Relaxed structures: Pb2SSe

One point defect at a time was put into Pb2SSe: S vacancy; Se-on-Pb antisite (next to 2 S and 4 Se); Se-on-Pb antisite (next to 4 S and 2 Se). The perfect cell has 32 atoms. Its lattice was held, and the atoms relaxed.

A neutral S vacancy in Pb2SSe (P4/mmm), 32-atom cell, relaxed in PBEsol (VASP):
31
Lattice="8.4974 -6.0043 0 0 6.0043 8.4974 -8.4974 -6.0043 0" pbc="T T T"
Pb 0.041 -6.45 1.017
Pb 0.008 -0.045 1.049
Pb -4.241 -6.001 1.052
Pb 4.264 -5.975 1.052
S -4.281 -2.984 1.085
S 4.213 -2.986 1.083
S 0.002 -2.826 1.056
Pb 2.136 -2.995 3.143
Se -2.103 -6.005 3.16
Se 2.11 -6.002 3.162
Pb -6.294 -2.975 3.151
Pb -2.111 -3.003 3.169
Se -2.133 -0.004 3.191
Se 2.134 0.011 3.187
Pb 6.303 -2.991 3.252
S 4.32 -2.998 5.235
Pb 0.005 -6.001 5.299
S -4.242 -2.995 5.3
S -0.027 -2.984 5.338
Pb -4.249 -0.021 5.306
Pb 0.005 0.029 5.291
Pb 4.264 -0.047 5.291
S -0.025 3.018 5.342
Pb -2.093 -2.975 7.352
Se -6.37 0.024 7.428
Se -2.104 0.003 7.445
Se 2.111 0.002 7.444
Se 6.368 0.011 7.421
Pb -2.086 3.01 7.419
Pb 2.096 3.021 7.46
Pb 1.989 -2.958 7.566

A neutral Se-on-Pb antisite (next to 2 S and 4 Se) in Pb2SSe (P4/mmm), 32-atom cell, spin-polarized, relaxed in PBEsol (VASP):
32
Lattice="8.4974 -6.0043 0 0 6.0043 8.4974 -8.4974 -6.0043 0" pbc="T T T"
S 0.029 -8.843 1.03
Pb 4.205 -5.999 1.041
S 0.029 -3.155 1.03
S -4.239 -2.995 1.05
S 4.258 -2.999 1.05
Pb -4.277 -5.999 1.077
Pb -0.006 -5.999 1.066
Se -0.212 0.005 1.271
Se -1.924 0.005 2.983
Se 2.061 0.005 3.126
Se -2.115 -5.999 3.175
Se 2.149 -5.999 3.196
Pb -6.429 -2.997 3.197
Pb -2.162 -3.029 3.221
Pb 2.068 -2.997 3.197
Pb 6.335 -2.965 3.221
Pb -0.017 -5.999 5.337
S -4.206 -2.984 5.266
S 0.01 -2.995 5.298
S 4.291 -3.011 5.266
Pb 4.245 0.005 5.311
S 0.01 3.005 5.298
Pb -4.371 0.005 5.43
Pb 0.018 0.005 5.352
Se -2.136 0.005 7.408
Se 2.146 0.005 7.411
Pb -2.137 -2.997 7.489
Pb 2.038 -3.002 7.519
Se -6.426 0.005 7.486
Se 6.431 0.005 7.496
Pb -2.137 3.007 7.489
Pb 2.038 3.012 7.519

A neutral Se-on-Pb antisite (next to 4 S and 2 Se) in Pb2SSe (P4/mmm), 32-atom cell, spin-polarized, relaxed in PBEsol (VASP):
{"group": "I4mm", "cell": {"a": 12.017, "c": 12.009}, "sites": [["Pb", "2a", 0, 0, 0.5729], ["Pb", "4b", 0, 0.5, 0.0609], ["Pb", "8c", 0.2487, 0.2487, 0.0624], ["Pb", "8d", 0, 0.2492, 0.8208], ["Pb", "8d", 0, 0.2534, 0.316], ["S", "8d", 0, 0.2485, 0.5563], ["S", "8d", 0, 0.26, 0.0584], ["Se", "2a", 0, 0, 0.087], ["Se", "2a", 0, 0, 0.2848], ["Se", "2a", 0, 0, 0.813], ["Se", "4b", 0, 0.5, 0.3074], ["Se", "8c", 0.2499, 0.2499, 0.3099]]}
